Relaxed structures: Hg2SnSiBi4

In Hg2SnSiBi4, a fraction x of the Hg atoms was replaced by Cd. Every composition used one cell of 8 atoms with 2 of these sites, and the atoms and the lattice relaxed.

CdHgSnSiBi4 (I-4), relaxed in PBEsol (our DFT code):
{"group": "I-4", "cell": {"a": 6.626, "c": 12.884}, "sites": [["Bi", "8g", 0.2335, 0.7407, 0.1317], ["Cd", "2a", 0, 0, 0], ["Hg", "2d", 0, 0.5, 0.75], ["Si", "2c", 0, 0.5, 0.25], ["Sn", "2b", 0, 0, 0.5]]}

CdHgSnSiBi4 (I-4), relaxed in HSE06 (our DFT code):
{"group": "I-4", "cell": {"a": 6.66, "c": 12.939}, "sites": [["Bi", "8g", 0.2338, 0.7374, 0.1317], ["Cd", "2a", 0, 0, 0], ["Hg", "2d", 0, 0.5, 0.75], ["Si", "2c", 0, 0.5, 0.25], ["Sn", "2b", 0, 0, 0.5]]}

CdHgSnSiBi4 (I-4), relaxed in LDA (CP2K):
{"group": "I-4", "cell": {"a": 6.545, "c": 12.732}, "sites": [["Bi", "8g", 0.2347, 0.7403, 0.131], ["Cd", "2a", 0, 0, 0], ["Hg", "2d", 0, 0.5, 0.75], ["Si", "2c", 0, 0.5, 0.25], ["Sn", "2b", 0, 0, 0.5]]}

Cd2SnSiBi4 (I-4), relaxed in PBEsol (our DFT code):
{"group": "I-4", "cell": {"a": 6.616, "c": 12.869}, "sites": [["Bi", "8g", 0.2335, 0.7406, 0.1318], ["Cd", "2a", 0, 0, 0], ["Cd", "2d", 0, 0.5, 0.75], ["Si", "2c", 0, 0.5, 0.25], ["Sn", "2b", 0, 0, 0.5]]}

Cd2SnSiBi4 (I-4), relaxed in HSE06 (our DFT code):
{"group": "I-4", "cell": {"a": 6.659, "c": 12.905}, "sites": [["Bi", "8g", 0.2335, 0.7369, 0.1317], ["Cd", "2a", 0, 0, 0], ["Cd", "2d", 0, 0.5, 0.75], ["Si", "2c", 0, 0.5, 0.25], ["Sn", "2b", 0, 0, 0.5]]}

Cd2SnSiBi4 (I-4), relaxed in LDA (CP2K):
{"group": "I-4", "cell": {"a": 6.534, "c": 12.72}, "sites": [["Bi", "8g", 0.2349, 0.7401, 0.1311], ["Cd", "2a", 0, 0, 0], ["Cd", "2d", 0, 0.5, 0.75], ["Si", "2c", 0, 0.5, 0.25], ["Sn", "2b", 0, 0, 0.5]]}
